Relaxed structures: Pt2Ge

The amount of Pd in Pt2Ge was varied, by putting it in place of one Pt atom (10-fold site) in cells of 27, 18 and 9 atoms. In each cell the atoms and the lattice relaxed.

Pt2Ge (P-62m), relaxed in PBEsol (our DFT code):
{"group": "P-62m", "cell": {"a": 6.769, "c": 3.451}, "sites": [["Ge", "1a", 0, 0, 0], ["Ge", "2d", "1/3", "2/3", 0.5], ["Pt", "3f", 0, 0.6241, 0], ["Pt", "3g", 0, 0.2863, 0.5]]}

Pt2Ge (P-62m), relaxed in HSE06 (our DFT code):
{"group": "P-62m", "cell": {"a": 6.675, "c": 3.568}, "sites": [["Ge", "1a", 0, 0, 0], ["Ge", "2d", "1/3", "2/3", 0.5], ["Pt", "3f", 0, 0.6153, 0], ["Pt", "3g", 0, 0.2766, 0.5]]}

Pt2Ge (P-62m), relaxed in HSE03 (our DFT code):
{"group": "P-62m", "cell": {"a": 6.684, "c": 3.569}, "sites": [["Ge", "1a", 0, 0, 0], ["Ge", "2d", "1/3", "2/3", 0.5], ["Pt", "3f", 0, 0.6156, 0], ["Pt", "3g", 0, 0.2769, 0.5]]}

Pd substituting for Pt (10-fold site) in Pt2Ge (P-62m), 5.56% Pd, relaxed in PBEsol (our DFT code):
27
Lattice="3.3611 5.8418 3.4781 -6.724 0 3.4798 3.3611 -5.8418 3.4781" pbc="T T T"
Ge 0.014 0 0.034
Pt -1.899 0 1.742
Pt 0.948 -1.649 1.771
Pt 0.948 1.649 1.771
Pt 2.088 -3.644 3.476
Pt -1.286 -2.19 3.508
Pt -4.177 0 3.488
Ge -0.006 0 3.53
Pt 2.538 0 3.541
Pt -1.286 2.19 3.508
Pt 2.088 3.644 3.476
Pt -2.442 -4.242 5.186
Ge -0.026 -3.922 5.194
Ge -3.368 -1.979 5.208
Ge 3.402 -1.924 5.209
Pt 0.966 -1.708 5.235
Pd 4.913 0 5.186
Pt 0.966 1.708 5.235
Ge 3.402 1.924 5.209
Ge -3.368 1.979 5.208
Ge -0.026 3.922 5.194
Pt -2.442 4.242 5.186
Pt -1.952 0 5.263
Pt -1.305 -2.239 6.939
Ge 0.008 0 6.884
Pt 2.584 0 6.893
Pt -1.305 2.239 6.939

Pd substituting for Pt (10-fold site) in Pt2Ge (P-62m), 5.56% Pd, relaxed in r2SCAN (our DFT code):
27
Lattice="3.351 5.833 3.5538 -6.7041 0 3.556 3.351 -5.833 3.5538" pbc="T T T"
Ge 0.021 0 0.034
Pt 0.945 -1.643 1.806
Pt -1.886 0 1.773
Pt 0.945 1.643 1.806
Pt 2.076 -3.639 3.549
Pt 2.076 3.639 3.549
Pt -1.288 -2.188 3.579
Pt -4.156 0 3.563
Ge -0.005 0 3.597
Pt 2.535 0 3.619
Pt -1.288 2.188 3.579
Pt -2.433 -4.235 5.306
Ge -0.021 -3.914 5.305
Ge -3.352 -1.974 5.32
Ge 3.386 -1.923 5.323
Pt 0.953 -1.696 5.347
Pd 4.901 0 5.308
Pt 0.953 1.696 5.347
Ge 3.386 1.923 5.323
Ge -3.352 1.974 5.32
Ge -0.021 3.914 5.305
Pt -2.433 4.235 5.306
Pt -1.932 0 5.378
Ge 0.011 0 7.046
Pt 2.574 0 7.045
Pt -1.309 -2.227 7.099
Pt -1.309 2.227 7.099

Pd substituting for Pt (10-fold site) in Pt2Ge (P-62m), 5.56% Pd, relaxed in HSE06 (our DFT code):
27
Lattice="3.3445 5.8083 3.5357 -6.6879 0 3.5346 3.3445 -5.8083 3.5357" pbc="T T T"
Pt 0.933 -1.618 1.786
Pt -1.86 0 1.756
Pt 0.933 1.618 1.786
Pt 2.062 -3.597 3.53
Pt -1.297 -2.21 3.544
Pt -4.119 0 3.54
Pt -1.297 2.21 3.544
Pt 2.062 3.597 3.53
Ge -6.669 0 3.552
Ge -0.004 0 3.555
Pt 2.564 0 3.581
Pt -2.426 -4.217 5.284
Ge -0.01 -3.888 5.286
Ge -3.343 -1.95 5.304
Ge 3.364 -1.919 5.307
Pt 0.93 -1.646 5.307
Pt -1.88 0 5.332
Pd 4.886 0 5.291
Pt 0.93 1.646 5.307
Ge 3.364 1.919 5.307
Ge -3.343 1.95 5.304
Ge -0.01 3.888 5.286
Pt -2.426 4.217 5.284
Ge 0.008 0 7.037
Pt 2.583 0 7.023
Pt -1.306 -2.234 7.07
Pt -1.306 2.234 7.07

Pd substituting for Pt (10-fold site) in Pt2Ge (P-62m), 5.56% Pd, relaxed in HSE03 (our DFT code):
27
Lattice="3.348 5.815 3.5383 -6.6954 0 3.5377 3.348 -5.815 3.5383" pbc="T T T"
Pt 0.934 -1.621 1.788
Pt -1.863 0 1.758
Pt 0.934 1.621 1.788
Pt 2.064 -3.602 3.532
Pt -1.299 -2.211 3.547
Pt -4.125 0 3.543
Pt -1.299 2.211 3.547
Pt 2.064 3.602 3.532
Ge -6.676 0 3.556
Ge -0.004 0 3.559
Pt 2.565 0 3.584
Pt -2.429 -4.221 5.288
Ge -0.01 -3.893 5.29
Ge -3.347 -1.954 5.309
Ge 3.369 -1.921 5.31
Pt 0.933 -1.651 5.312
Pt -1.885 0 5.337
Pd 4.891 0 5.294
Pt 0.933 1.651 5.312
Ge 3.369 1.921 5.31
Ge -3.347 1.954 5.309
Ge -0.01 3.893 5.29
Pt -2.429 4.221 5.288
Ge 0.009 0 7.041
Pt 2.585 0 7.028
Pt -1.307 -2.236 7.074
Pt -1.307 2.236 7.074

Pd substituting for Pt (10-fold site) in Pt2Ge (P-62m), 8.33% Pd, relaxed in PBEsol (our DFT code):
{"group": "Amm2", "cell": {"a": 6.898, "b": 11.737, "c": 6.737}, "sites": [["Ge", "4c", 0.2493, 0, 0.9985], ["Ge", "4d", 0, 0.1666, 0.4988], ["Ge", "4e", 0.5, 0.1648, 0.4994], ["Pd", "2b", 0.5, 0, 0.2781], ["Pt", "2a", 0, 0, 0.2843], ["Pt", "4c", 0.254, 0, 0.6208], ["Pt", "4d", 0, 0.1422, 0.8568], ["Pt", "4e", 0.5, 0.1431, 0.8606], ["Pt", "8f", 0.2505, 0.1878, 0.1919]]}

Pd substituting for Pt (10-fold site) in Pt2Ge (P-62m), 8.33% Pd, relaxed in r2SCAN (our DFT code):
{"group": "Amm2", "cell": {"a": 7.111, "b": 11.678, "c": 6.684}, "sites": [["Ge", "4c", 0.249, 0, 0.9973], ["Ge", "4d", 0, 0.1664, 0.4978], ["Ge", "4e", 0.5, 0.165, 0.4995], ["Pd", "2b", 0.5, 0, 0.2739], ["Pt", "2a", 0, 0, 0.2791], ["Pt", "4c", 0.2538, 0, 0.6177], ["Pt", "4d", 0, 0.1409, 0.8581], ["Pt", "4e", 0.5, 0.1415, 0.8624], ["Pt", "8f", 0.2509, 0.1881, 0.1954]]}

Pd substituting for Pt (10-fold site) in Pt2Ge (P-62m), 8.33% Pd, relaxed in HSE06 (our DFT code):
{"group": "Amm2", "cell": {"a": 7.11, "b": 11.582, "c": 6.663}, "sites": [["Ge", "4c", 0.2495, 0, 0.998], ["Ge", "4d", 0, 0.166, 0.4985], ["Ge", "4e", 0.5, 0.1656, 0.4997], ["Pd", "2b", 0.5, 0, 0.2716], ["Pt", "2a", 0, 0, 0.2741], ["Pt", "4c", 0.2529, 0, 0.6129], ["Pt", "4d", 0, 0.1386, 0.8609], ["Pt", "4e", 0.5, 0.1384, 0.864], ["Pt", "8f", 0.2512, 0.1909, 0.1965]]}

Pd substituting for Pt (10-fold site) in Pt2Ge (P-62m), 8.33% Pd, relaxed in HSE03 (our DFT code):
{"group": "Amm2", "cell": {"a": 7.11, "b": 11.613, "c": 6.668}, "sites": [["Ge", "4c", 0.2495, 0, 0.998], ["Ge", "4d", 0, 0.1661, 0.4982], ["Ge", "4e", 0.5, 0.1655, 0.4996], ["Pd", "2b", 0.5, 0, 0.2715], ["Pt", "2a", 0, 0, 0.2745], ["Pt", "4c", 0.2529, 0, 0.6134], ["Pt", "4d", 0, 0.1387, 0.8606], ["Pt", "4e", 0.5, 0.1388, 0.864], ["Pt", "8f", 0.2512, 0.1907, 0.1966]]}

Pd substituting for Pt (10-fold site) in Pt2Ge (P-62m), 16.7% Pd, relaxed in PBEsol (our DFT code):
9
Lattice="0.0002 0 -3.4615 -6.6953 0 0.0004 3.3477 5.8624 -0.0002" pbc="T T T"
Pd -1.842 0 -1.73
Pt 0.93 1.665 -1.731
Ge -3.337 1.928 -1.731
Ge 0.011 3.934 -1.731
Pt -2.417 4.197 -1.73
Ge -6.674 0 0.001
Pt -4.13 0 0
Pt -1.313 2.201 0
Pt 2.034 3.661 0

Pd substituting for Pt (10-fold site) in Pt2Ge (P-62m), 16.7% Pd, relaxed in LDA (Quantum ESPRESSO):
9
Lattice="-0.0009 0 -3.4276 -6.6501 0 -0.0018 3.325 5.824 0.0009" pbc="T T T"
Pd -1.837 0 -1.715
Pt 0.927 1.66 -1.715
Ge -3.315 1.915 -1.712
Ge 0.01 3.909 -1.711
Pt -2.398 4.164 -1.716
Ge -6.63 0 -0.003
Pt -4.109 0 -0.001
Pt -1.3 2.184 -0.001
Pt 2.025 3.64 0

Pd substituting for Pt (10-fold site) in Pt2Ge (P-62m), 16.7% Pd, relaxed in r2SCAN (our DFT code):
9
Lattice="0.0002 0 -3.5544 -6.6518 0 0.0004 3.3259 5.8488 -0.0002" pbc="T T T"
Pd -1.799 0 -1.777
Pt 0.918 1.652 -1.777
Ge -3.311 1.923 -1.777
Ge 0.015 3.926 -1.778
Pt -2.408 4.197 -1.777
Ge -6.617 0 0.001
Pt -4.085 0 0
Pt -1.334 2.188 0
Pt 1.992 3.661 0

Pd substituting for Pt (10-fold site) in Pt2Ge (P-62m), 16.7% Pd, relaxed in HSE06 (our DFT code):
9
Lattice="0.0005 0 -3.5408 -6.6503 0 0.0011 3.3251 5.8067 -0.0005" pbc="T T T"
Ge -6.625 0 -3.539
Pt -1.331 2.199 -3.54
Pt 1.994 3.608 -3.541
Pd -1.791 0 -1.769
Pt 0.91 1.614 -1.769
Ge -3.313 1.914 -1.772
Ge 0.012 3.892 -1.773
Pt -2.415 4.193 -1.769
Pt -4.064 0 0.001

Pd substituting for Pt (10-fold site) in Pt2Ge (P-62m), 16.7% Pd, relaxed in HSE03 (our DFT code):
9
Lattice="-0.0008 0 -3.5371 -6.6551 0 -0.0015 3.3276 5.8275 0.0008" pbc="T T T"
Pd -1.793 0 -1.77
Pt 0.911 1.626 -1.77
Ge -3.316 1.919 -1.766
Ge 0.012 3.908 -1.766
Pt -2.417 4.201 -1.77
Ge -6.628 0 -0.003
Pt -4.071 0 -0.001
Pt -1.333 2.203 -0.001
Pt 1.995 3.624 0
